Relaxed structures: Ba2Pd4Zn3Ga

One point defect at a time was put into Ba2Pd4Zn3Ga: Zn vacancy (4-fold site); Ga interstitial. The perfect cell has 30 atoms. Its lattice was held, and the atoms relaxed.

Ba2Pd4Zn3Ga (P-4m2), relaxed in r2SCAN:
{"group": "P-4m2", "cell": {"a": 4.5, "c": 10.388}, "sites": [["Ba", "2g", 0, 0.5, 0.7578], ["Ga", "1d", 0, 0, 0.5], ["Pd", "1a", 0, 0, 0], ["Pd", "1b", 0.5, 0.5, 0], ["Pd", "2g", 0, 0.5, 0.3805], ["Zn", "1c", 0.5, 0.5, 0.5], ["Zn", "2g", 0, 0.5, 0.1231]]}

Ba2Pd4Zn3Ga (P-4m2), relaxed in PBEsol:
{"group": "P-4m2", "cell": {"a": 4.42, "c": 10.404}, "sites": [["Ba", "2g", 0, 0.5, 0.7572], ["Ga", "1d", 0, 0, 0.5], ["Pd", "1a", 0, 0, 0], ["Pd", "1b", 0.5, 0.5, 0], ["Pd", "2g", 0, 0.5, 0.3775], ["Zn", "1c", 0.5, 0.5, 0.5], ["Zn", "2g", 0, 0.5, 0.1257]]}

A neutral Zn vacancy (4-fold site) in Ba2Pd4Zn3Ga (P-4m2), 30-atom cell, relaxed in r2SCAN:
{"group": "C222", "cell": {"a": 6.365, "b": 19.094, "c": 10.388}, "sites": [["Ba", "4k", 0.25, 0.25, 0.7594], ["Ba", "8l", 0.2451, 0.4181, 0.2484], ["Ga", "2d", 0, 0, 0.5], ["Ga", "4h", 0, 0.3327, 0.5], ["Pd", "2a", 0, 0, 0], ["Pd", "2b", 0, 0.5, 0], ["Pd", "4g", 0, 0.165, 0], ["Pd", "4g", 0, 0.3356, 0], ["Pd", "4k", 0.25, 0.25, 0.3781], ["Pd", "8l", 0.2458, 0.0851, 0.6186], ["Zn", "4h", 0, 0.168, 0.5], ["Zn", "4k", 0.25, 0.25, 0.1193], ["Zn", "8l", 0.2479, 0.0827, 0.8753]]}

A neutral Zn vacancy (4-fold site) in Ba2Pd4Zn3Ga (P-4m2), 30-atom cell, relaxed in PBEsol:
{"group": "C222", "cell": {"a": 6.25, "b": 18.751, "c": 10.404}, "sites": [["Ba", "4k", 0.25, 0.25, 0.7586], ["Ba", "8l", 0.2468, 0.4177, 0.2484], ["Ga", "2d", 0, 0, 0.5], ["Ga", "4h", 0, 0.3324, 0.5], ["Pd", "2a", 0, 0, 0], ["Pd", "2b", 0, 0.5, 0], ["Pd", "4g", 0, 0.1645, 0], ["Pd", "4g", 0, 0.3358, 0], ["Pd", "4k", 0.25, 0.25, 0.3754], ["Pd", "8l", 0.2482, "5/12", 0.6191], ["Zn", "4h", 0, 0.1669, 0.5], ["Zn", "4k", 0.25, 0.25, 0.1213], ["Zn", "8l", 0.2487, 0.0825, 0.8715]]}

A neutral Ga interstitial in Ba2Pd4Zn3Ga (P-4m2), 30-atom cell, relaxed in r2SCAN (doubtful: a reported test of magnetic order or of stability may not show what is said of it):
31
Lattice="4.5005 4.5005 0 -9.0009 4.5005 0 0 0 10.3877" pbc="T T T"
Ga -6.237 4.723 0.031
Zn 2.297 4.643 1.04
Zn -2.073 4.605 1.432
Zn -7.225 4.005 2.059
Ba -4.425 2.348 2.365
Ba 0.048 2.266 2.419
Ba -4.849 6.465 2.45
Pd 2.202 4.564 3.602
Pd -2.142 4.392 3.943
Pd -6.832 4.603 4.357
Zn -2.332 6.657 4.964
Zn -2.342 2.143 5.102
Ga -4.386 4.45 5.129
Ga 4.244 4.421 5.053
Ga 0.122 4.527 5.06
Zn 2.231 2.523 5.166
Pd -0.052 2.221 6.197
Pd -4.543 6.689 6.36
Pd -0.076 6.725 6.351
Ba -6.881 4.431 7.456
Ba -2.16 4.504 7.653
Ba 2.217 4.568 7.825
Zn -0.025 2.208 8.82
Zn -4.527 2.276 9.04
Zn -4.616 6.688 9.066
Pd -3.876 4.44 10.143
Pd 2.022 2.522 10.171
Pd -0.072 4.502 10.245
Pd -2.078 2.382 10.281
Pd -8.821 4.491 10.295
Pd -2.32 6.781 10.371

A neutral Ga interstitial in Ba2Pd4Zn3Ga (P-4m2), 30-atom cell, relaxed in PBEsol (doubtful: a reported test of magnetic order or of stability may not show what is said of it):
31
Lattice="4.4197 4.4197 0 -8.8393 4.4197 0 0 0 10.4041" pbc="T T T"
Zn 2.248 4.566 1.086
Zn -2.028 4.514 1.466
Zn -7.128 3.929 2.025
Ba -4.354 2.316 2.378
Ba 0.048 2.228 2.45
Ba -4.776 6.322 2.45
Pd 2.155 4.478 3.598
Pd -2.097 4.289 3.938
Pd -6.711 4.519 4.329
Zn -2.288 6.528 4.978
Zn -2.322 2.088 5.127
Ga 4.167 4.327 5.062
Ga -4.309 4.372 5.13
Ga 0.118 4.458 5.09
Zn 2.209 2.473 5.176
Pd -0.051 2.176 6.21
Pd -4.444 6.57 6.417
Pd -0.092 6.614 6.407
Ba -6.748 4.365 7.448
Ba -2.131 4.42 7.658
Ba 2.182 4.482 7.838
Zn -0.015 2.18 8.781
Zn -4.438 2.24 9.032
Zn -4.524 6.584 9.076
Pd 1.977 2.497 10.198
Pd -3.778 4.362 10.16
Pd -2.015 2.324 10.292
Pd -0.08 4.43 10.259
Pd -8.691 4.453 10.304
Ga -6.129 4.634 10.387
Pd -2.251 6.64 10.388
